Magnetic moments of VPt2Si2Ge (Fmmm)

The starting structure is that of ScNi2Si3 (I4/mmm), with Sc replaced by V, Ni replaced by Pt, and the Si on one of its sites replaced by Ge.

VASP relaxed the atoms and the lattice in PBE, with PBE PAW potentials (Si, V_pv, Ge_d, Pt), a 520 eV cutoff, Gaussian smearing of 0.1 eV and 5×5×5 k-points along the computed cell's own vectors. The spins are collinear and spin–orbit coupling is left out, so no moment has an orbital part. An atom's moment is the part within a sphere round it, so the atoms' moments needn't add up to the cell's. In a test, such moments on V to Ni lay typically 0.2 to 0.4 μB from measured ordered moments. In a test, a search of spin orders like the one below ended with antiparallel spins for three in four known antiferromagnets, and with parallel ones for seven in eight ferromagnets.

Computing times, on virtual CPUs of a shared server
Method | k-points | Work | Runs | Total CPU time
PBE (VASP) | 5×5×5 | 1 cell of 24 atoms, relaxed | 11 | 9.9 h
A total includes any relaxation, mostly from another method's geometry, and further runs for band edges, spin states, other properties or references, whose cells and meshes can differ.

A machine-learned potential finds that the relaxed structure, once disturbed, distorts and gains about 74 meV per atom or more. The relaxed crystal lies within 0.1 Å of the higher symmetry I4/mmm. In a test of crystals so near a higher symmetry, about one in twenty had stopped over 1 meV per atom short of its minimum. The PBE formation energy is against the pure elements, each relaxed by the same method, and has no fitted corrections. In a test on known compounds, such values lay typically 0.05 eV per atom from measured enthalpies, and over 0.18 in one case of ten. It doesn't show whether the crystal is stable against other compounds.

The crystal is orthorhombic (Fmmm). Its 24-atom cell in JSON:
{"lattice_angstrom": [[4.0404, 4.0404, 0.0], [-4.0637, 4.0637, 0.0], [-2.0318, 2.0318, 12.5984]], "species": ["Si", "Si", "Si", "Si", "Si", "Si", "Si", "Si", "V", "V", "V", "V", "Ge", "Ge", "Ge", "Ge", "Pt", "Pt", "Pt", "Pt", "Pt", "Pt", "Pt", "Pt"], "fractional": [[0.75, 0.7963, 0.9075], [0.25, 0.7963, 0.9075], [0.25, 0.2037, 0.0925], [0.75, 0.2037, 0.0925], [0.25, 0.2963, 0.9075], [0.75, 0.2963, 0.9075], [0.75, 0.7037, 0.0925], [0.25, 0.7037, 0.0925], [0.5, 0.6186, 0.7629], [0.5, 0.3814, 0.2371], [0.0, 0.1186, 0.7629], [0.0, 0.8814, 0.2371], [0.5, 0.1906, 0.6189], [0.5, 0.8094, 0.3811], [0.0, 0.6906, 0.6189], [0.0, 0.3094, 0.3811], [0.75, 0.0, 0.5], [0.25, 0.0, 0.5], [0.5, 0.0953, 0.8094], [0.5, 0.9047, 0.1906], [0.25, 0.5, 0.5], [0.75, 0.5, 0.5], [0.0, 0.5953, 0.8094], [0.0, 0.4047, 0.1906]]}

Spin moments in μB, in the same order of atoms:
PBE: 0.00 0.00 0.00 0.00 0.00 0.00 0.00 0.00 2.16 −2.16 −2.16 2.16 −0.01 0.01 0.01 −0.01 0.00 0.00 −0.01 0.01 0.00 0.00 0.01 −0.01

Net spin moment of the 24-atom cell: PBE gives 0.00 μB
Formation energy: PBE gives −0.196 eV/atom
Volume: PBE gives 17.24 Å³ per atom

In PBE the state given has antiparallel spins that cancel, and no gap or one of under 0.1 eV. Its spins started with sizes of 2.5 μB on V. The cell was doubled to hold this order. The crystal was first relaxed from a start with parallel spins, and two other patterns of signs were then tried at that geometry. The lower lay 65 meV per atom of V below the first state, so it was relaxed in its turn and is the one given. The first had parallel spins, with a net moment of 10.50 μB for this cell. An order that wasn't tried may lie lower. The relaxation kept the symmetry of the atoms and their starting spins. Any distortions of under 0.02 Å were then averaged out. The crystal started in the space group I4/mmm and ended in Fmmm. That change may belong to this one state at 0 K, and need not be seen in a sample.